Relaxed structures: PtSeTe

In PtSeTe, one Pt atom in 9 was replaced by Fe, In or Sb. All runs used one cell of 27 atoms, in which the atoms and the lattice relaxed.

Fe substituting for Pt in PtSeTe (P3m1), 1 in 9, relaxed in PBE (doubtful):
{"group": "R3m", "cell": {"a": 11.774, "c": 15.698}, "sites": [["Fe", "3a", 0, 0, 0.2189], ["Pt", "3a", 0, 0, 0.5534], ["Pt", "3a", 0, 0, 0.8858], ["Pt", "18c", 0, 0.3318, 0.2192], ["Se", "9b", 0.2101, 0.1051, 0.1427], ["Se", "9b", 0.2218, 0.1109, 0.8049], ["Se", "9b", 0.2218, 0.4436, 0.1397], ["Te", "9b", 0.1054, 0.2108, 0.3051], ["Te", "9b", 0.11, 0.555, 0.3085], ["Te", "9b", 0.1106, 0.5553, 0.6412]]}

In substituting for Pt in PtSeTe (P3m1), 1 in 9, relaxed in PBE:
{"group": "R3m", "cell": {"a": 11.884, "c": 16.239}, "sites": [["In", "3a", 0, 0, 0.2091], ["Pt", "3a", 0, 0, 0.5494], ["Pt", "3a", 0, 0, 0.8918], ["Pt", "18c", 0.0022, 0.3338, 0.5532], ["Se", "9b", 0.2127, 0.4253, 0.8026], ["Se", "9b", 0.2182, 0.1091, 0.8111], ["Se", "9b", 0.2217, 0.4434, 0.1408], ["Te", "9b", 0.0952, 0.5476, 0.978], ["Te", "9b", 0.1093, 0.5547, 0.6407], ["Te", "9b", 0.1098, 0.2195, 0.637]]}

Sb substituting for Pt in PtSeTe (P3m1), 1 in 9, relaxed in PBE:
{"group": "R3m", "cell": {"a": 11.886, "c": 16.155}, "sites": [["Pt", "3a", 0, 0, 0.5496], ["Pt", "3a", 0, 0, 0.89], ["Pt", "18c", 0.0023, 0.3342, 0.5533], ["Sb", "3a", 0, 0, 0.2123], ["Se", "9b", 0.2105, 0.4211, 0.7994], ["Se", "9b", 0.2199, 0.11, 0.8101], ["Se", "9b", 0.2219, 0.4437, 0.1405], ["Te", "9b", 0.0956, 0.5478, 0.98], ["Te", "9b", 0.1098, 0.2196, 0.638], ["Te", "9b", 0.111, 0.5555, 0.6415]]}
